Relaxed structures: AsP

The amount of Ge in a sheet of AsP was varied, by putting it in place of one As atom in cells of 32, 16 and 8 atoms. In each cell the atoms and the in-plane lattice relaxed.

A sheet of AsP, relaxed in LDA (GPAW):
4
Lattice="-5.828 0 0 0 -3.378 0 0 0 14.4442" pbc="T T F"
As -1 0 6.499
P -3.852 -1.689 6.628
P -1.976 -1.689 7.817
As -4.828 0 7.946

A sheet of AsP, relaxed in r2SCAN+D3(BJ)-ATM (our DFT code):
4
Lattice="-5.9085 0 0 0 -3.4227 0 0 0 14.4442" pbc="T T F"
As -1.014 0 6.507
P -3.905 -1.711 6.638
P -2.003 -1.711 7.806
As -4.894 0 7.938

A sheet of AsP, relaxed in HSEsol (our DFT code):
4
Lattice="-5.8499 0 0 0 -3.3901 0 0 0 14.4442" pbc="T T F"
As -1.005 0 6.512
P -3.867 -1.695 6.638
P -1.983 -1.695 7.807
As -4.845 0 7.933

Ge substituting for As in a sheet of AsP, 6.25% Ge, spin-polarized, relaxed in r2SCAN (our DFT code):
32
Lattice="-11.9075 -6.8933 0 11.9075 -6.8933 0 0 0 14.4442" pbc="T T F"
As 4.791 -6.893 6.397
As -1 -10.334 6.539
As 4.93 -10.349 6.509
As -6.973 -6.893 6.544
As -1.028 -6.893 6.537
As 10.894 -6.893 6.53
As -1 -3.453 6.539
As 4.93 -3.438 6.509
P 8.034 -8.721 6.616
P 8.034 -5.066 6.616
P 2.019 -12.059 6.673
P -3.936 -8.6 6.665
P 2.001 -8.637 6.65
P -3.936 -5.187 6.665
P 2.001 -5.15 6.65
P 2.019 -1.728 6.673
Ge 6.944 -6.893 7.58
P -2.003 -12.051 7.817
P -7.971 -8.624 7.828
P -2.021 -8.618 7.831
P 3.927 -8.607 7.776
P -7.971 -5.162 7.828
P -2.021 -5.169 7.831
P 3.927 -5.179 7.776
P -2.003 -1.735 7.817
As -4.934 -10.323 7.943
As 1.03 -6.893 7.943
As -4.934 -3.463 7.943
As 1.027 -10.337 7.975
As -10.882 -6.893 7.963
As -4.925 -6.893 7.971
As 1.027 -3.45 7.975

Ge substituting for As in a sheet of AsP, 6.25% Ge, spin-polarized, relaxed in PBEsol (our DFT code):
32
Lattice="-11.7947 -6.8304 0 11.7947 -6.8304 0 0 0 14.4442" pbc="T T F"
As 4.713 -6.83 6.343
As 4.884 -10.257 6.496
As -0.99 -10.243 6.537
As -6.906 -6.83 6.543
As -1.021 -6.83 6.53
As 10.793 -6.83 6.534
As -0.99 -3.418 6.537
As 4.884 -3.403 6.496
P 7.972 -8.661 6.596
P 1.981 -8.564 6.639
P 1.981 -5.097 6.639
P 7.972 -5 6.596
P 1.999 -11.947 6.672
P -3.9 -8.522 6.659
P -3.9 -5.139 6.659
P 1.999 -1.713 6.672
Ge 6.864 -6.83 7.54
P -1.984 -11.942 7.838
P -7.893 -8.55 7.844
P -2.003 -8.541 7.845
P 3.897 -8.521 7.773
P -7.893 -5.111 7.844
P -2.003 -5.12 7.845
P 3.897 -5.139 7.773
P -1.984 -1.719 7.838
As 1.025 -6.83 7.948
As -4.891 -10.23 7.954
As 1.019 -10.241 7.994
As -10.775 -6.83 7.984
As -4.875 -6.83 7.987
As -4.891 -3.431 7.954
As 1.019 -3.42 7.994

Ge substituting for As in a sheet of AsP, 6.25% Ge, spin-polarized, relaxed in HSE06 (our DFT code):
32
Lattice="-11.8672 -6.8682 0 11.8672 -6.8682 0 0 0 14.4442" pbc="T T F"
As 4.756 -6.868 6.385
As -0.995 -10.295 6.548
As 4.911 -10.312 6.512
As -1.026 -6.868 6.547
As 10.859 -6.868 6.531
As -0.995 -3.441 6.548
As 4.911 -3.424 6.512
P 8.016 -8.703 6.592
As -6.948 -6.868 6.553
P 8.016 -5.034 6.592
P 2.012 -12.014 6.681
P -3.923 -8.567 6.672
P 1.992 -8.607 6.658
P -3.923 -5.17 6.672
P 1.992 -5.13 6.658
P 2.012 -1.722 6.681
Ge 6.924 -6.868 7.536
P -2 -12.01 7.813
P -7.943 -8.594 7.832
P -2.015 -8.588 7.836
P 3.915 -8.575 7.774
P 3.915 -5.162 7.774
P -7.943 -5.142 7.832
P -2.015 -5.149 7.836
P -2 -1.726 7.813
As -4.916 -10.292 7.936
As 1.027 -6.868 7.947
As -4.916 -3.445 7.936
As 1.024 -10.3 7.981
As -10.846 -6.868 7.965
As -4.907 -6.868 7.976
As 1.024 -3.437 7.981

Ge substituting for As in a sheet of AsP, 6.25% Ge, spin-polarized, relaxed in HSEsol (our DFT code):
32
Lattice="-11.7582 -6.806 0 11.7582 -6.806 0 0 0 14.4442" pbc="T T F"
As 4.704 -6.806 6.374
As 4.866 -10.22 6.512
As 10.762 -6.806 6.531
As 4.866 -3.392 6.512
As -0.983 -10.202 6.552
P 7.946 -8.631 6.582
As -6.883 -6.806 6.559
As -1.016 -6.806 6.553
P 7.946 -4.981 6.582
As -0.983 -3.41 6.552
P 1.992 -11.904 6.684
P -3.889 -8.488 6.673
P 1.971 -8.531 6.66
P -3.889 -5.124 6.673
P 1.971 -5.081 6.66
P 1.992 -1.708 6.684
Ge 6.858 -6.806 7.51
P -1.981 -11.903 7.813
P -7.868 -8.518 7.836
P -1.996 -8.511 7.84
P 3.884 -8.495 7.772
P -7.868 -5.094 7.836
P -1.996 -5.101 7.84
P 3.884 -5.117 7.772
P -1.981 -1.709 7.813
As -4.873 -10.201 7.933
As 1.019 -6.806 7.948
As -4.873 -3.411 7.933
As 1.014 -10.207 7.986
As -10.748 -6.806 7.966
As -4.863 -6.806 7.98
As 1.014 -3.405 7.986

Ge substituting for As in a sheet of AsP, 12.5% Ge, spin-polarized, relaxed in r2SCAN (our DFT code):
16
Lattice="5.9787 -6.9163 0 5.9787 6.9163 0 0 0 14.4442" pbc="T T F"
As 4.974 -3.443 6.537
As 4.81 0 6.463
As 10.944 0 6.539
As 4.974 3.443 6.537
P 8.074 -1.83 6.649
P 8.074 1.83 6.649
P 2 -1.738 6.675
P 2 1.738 6.675
Ge 6.989 0 7.629
P 3.926 -1.729 7.814
P 9.963 -1.746 7.826
P 3.926 1.729 7.814
P 9.963 1.746 7.826
As 7.006 -3.459 7.978
As 1.03 0 7.965
As 7.006 3.459 7.978

Ge substituting for As in a sheet of AsP, 12.5% Ge, spin-polarized, relaxed in PBEsol (our DFT code):
16
Lattice="5.9228 -6.8518 0 5.9228 6.8518 0 0 0 14.4442" pbc="T T F"
As 4.734 0 6.436
As 4.93 -3.411 6.529
As 10.848 0 6.534
As 4.93 3.411 6.529
P 8.012 -1.832 6.636
P 8.012 1.832 6.636
P 1.976 -1.729 6.671
P 1.976 1.729 6.671
Ge 6.916 0 7.606
P 3.888 -1.714 7.825
P 9.878 -1.73 7.84
P 3.888 1.714 7.825
P 9.878 1.73 7.84
As 6.937 -3.423 7.998
As 1.026 0 7.979
As 6.937 3.423 7.998

Ge substituting for As in a sheet of AsP, 12.5% Ge, spin-polarized, relaxed in HSE06 (our DFT code):
16
Lattice="5.9579 -6.8914 0 5.9579 6.8914 0 0 0 14.4442" pbc="T T F"
As 4.957 -3.43 6.544
As 4.776 0 6.458
As 10.909 0 6.544
As 4.957 3.43 6.544
P 8.055 -1.837 6.636
P 8.055 1.837 6.636
P 1.989 -1.733 6.686
P 1.989 1.733 6.686
Ge 6.967 0 7.596
P 3.912 -1.723 7.818
P 9.929 -1.738 7.826
P 3.912 1.723 7.818
P 9.929 1.738 7.826
As 6.983 -3.44 7.982
As 1.026 0 7.973
As 6.983 3.44 7.982

Ge substituting for As in a sheet of AsP, 12.5% Ge, spin-polarized, relaxed in HSEsol (our DFT code):
16
Lattice="5.9039 -6.8282 0 5.9039 6.8282 0 0 0 14.4442" pbc="T T F"
As 4.915 -3.399 6.547
As 4.727 0 6.458
As 10.813 0 6.546
As 4.915 3.399 6.547
P 7.984 -1.826 6.632
P 7.984 1.826 6.632
P 1.968 -1.719 6.687
P 1.968 1.719 6.687
Ge 6.902 0 7.581
P 3.877 -1.708 7.82
P 9.841 -1.721 7.828
P 3.877 1.708 7.82
P 9.841 1.721 7.828
As 6.917 -3.406 7.984
As 1.015 0 7.974
As 6.917 3.406 7.984

Ge substituting for As in a sheet of AsP, 25% Ge, spin-polarized, relaxed in r2SCAN (our DFT code):
8
Lattice="-6.0269 -3.4808 0 6.0269 -3.4808 0 0 0 14.4442" pbc="T T F"
As -1.146 -3.481 6.466
As 5.003 -3.481 6.56
P 2.089 -5.292 6.701
P 2.089 -1.67 6.701
Ge 1 -3.481 7.684
P -2.022 -5.202 7.833
P -2.022 -1.76 7.833
As -4.992 -3.481 8

Ge substituting for As in a sheet of AsP, 25% Ge, spin-polarized, relaxed in PBEsol (our DFT code):
8
Lattice="-5.9749 -3.4522 0 5.9749 -3.4522 0 0 0 14.4442" pbc="T T F"
As -1.165 -3.452 6.43
As 4.967 -3.452 6.559
P 2.079 -5.257 6.701
P 2.079 -1.647 6.701
Ge 0.971 -3.452 7.673
P -1.991 -5.153 7.846
P -1.991 -1.752 7.846
As -4.949 -3.452 8.023

Ge substituting for As in a sheet of AsP, 25% Ge, spin-polarized, relaxed in LDA (GPAW):
8
Lattice="-5.9332 -3.4293 0 5.9332 -3.4293 0 0 0 14.4442" pbc="T T F"
As -1.151 -3.429 6.434
As 4.933 -3.429 6.558
P 2.063 -5.223 6.7
P 2.063 -1.636 6.7
Ge 0.964 -3.429 7.675
P -1.977 -5.12 7.844
P -1.977 -1.739 7.844
As -4.918 -3.429 8.021

Ge substituting for As in a sheet of AsP, 25% Ge, spin-polarized, relaxed in r2SCAN+D3(BJ)-ATM (our DFT code):
8
Lattice="-6.0118 -3.4733 0 6.0118 -3.4733 0 0 0 14.4442" pbc="T T F"
As -1.144 -3.473 6.463
As 4.991 -3.473 6.56
P 2.083 -5.281 6.701
P 2.083 -1.665 6.701
Ge 0.996 -3.473 7.685
P -2.015 -5.191 7.832
P -2.015 -1.756 7.832
As -4.98 -3.473 8.002

Ge substituting for As in a sheet of AsP, 25% Ge, spin-polarized, relaxed in HSE06 (our DFT code):
8
Lattice="-6.0187 -3.4804 0 6.0187 -3.4804 0 0 0 14.4442" pbc="T T F"
As -1.147 -3.48 6.498
As 4.989 -3.48 6.571
P 2.092 -5.288 6.683
P 2.092 -1.672 6.683
Ge 1.009 -3.48 7.681
P -2.031 -5.209 7.843
P -2.031 -1.752 7.843
As -4.973 -3.48 7.977

Ge substituting for As in a sheet of AsP, 25% Ge, spin-polarized, relaxed in HSEsol (our DFT code):
8
Lattice="-5.9689 -3.445 0 5.9689 -3.445 0 0 0 14.4442" pbc="T T F"
As -1.125 -3.445 6.487
As 4.948 -3.445 6.576
P 2.069 -5.246 6.686
P 2.069 -1.644 6.686
Ge 1.004 -3.445 7.675
P -2.011 -5.147 7.837
P -2.011 -1.743 7.837
As -4.942 -3.445 7.992
